Crystal record: Cd4Te3O (P-43m)

This crystal was built from CdTe (F-43m) by replacing 25% of the Te by O in an ordered pattern.

How was it computed?
We optimised the atoms and lattice with plane-wave r2SCAN in our DFT code, keeping the symmetry. For comparison we relaxed it with PBEsol (our DFT code) and the machine-learned potential PET-OMat-S.

Computing times, on virtual CPUs of a shared AMD EPYC server
Method | k-points | One run
r2SCAN (our DFT code) | 6×6×6 | 70 s on 1 CPU
r2SCAN (VASP) | 6×6×6 | not given
PBEsol (our DFT code) | 6×6×6 | 42 s on 1 CPU
TASK (VASP) | 6×6×6 | not given
LAK (VASP) | 6×6×6 | not given
HSE06 (VASP) | 6×6×6 | not given
PET-OMat-S | n/a | under 1 s on 1 CPU
One run is the wall time to compute the 8-atom cell from scratch, at fixed geometry with those k-points, plus any analysis of its bands, orbitals and charges, which differs between methods. HSE06 (VASP) takes its exact exchange from every second k-point along each axis.

The density of states is a broadened average over interpolated bands, and can be 20% or more from the value at the Fermi level itself.

What does the calculation predict?
Property | r2SCAN | PBEsol | PET-OMat-S
Formation energy (eV/atom) | −0.594 | −0.426 | n/a
Volume per atom (Å³) | 29.36 | 28.58 | 30.45
Bulk modulus (GPa) | n/a | 51 | 43
Density of states within 0.4 eV of E_F (states/eV per atom) | 0.30 | 0.33 | n/a
Shear modulus (GPa) | n/a | 10 | 11

It has no band gap in r2SCAN, and the states at the Fermi level are mainly Te p. TASK in the program VASP disagrees on the band gap, giving 0.64 eV.

What is known of its stability?
At 0 K, PBEsol finds no imaginary vibration at the zone centre. Its r2SCAN energy of mixing from CdTe and CdO in the F-43m structure is +122 meV/atom.

Where are the atoms?
The crystal is cubic (P-43m). Its primitive cell in fractional coordinates:
a, b, c = 6.17, 6.17, 6.17 Å; α, β, γ = 90°, 90°, 90°
Cd 0.9622 0.9622 0.9622
Cd 0.9622 0.5378 0.5378
Cd 0.5378 0.9622 0.5378
Cd 0.5378 0.5378 0.9622
O 0.75 0.75 0.75
Te 0.75 0.25 0.25
Te 0.25 0.75 0.25
Te 0.25 0.25 0.75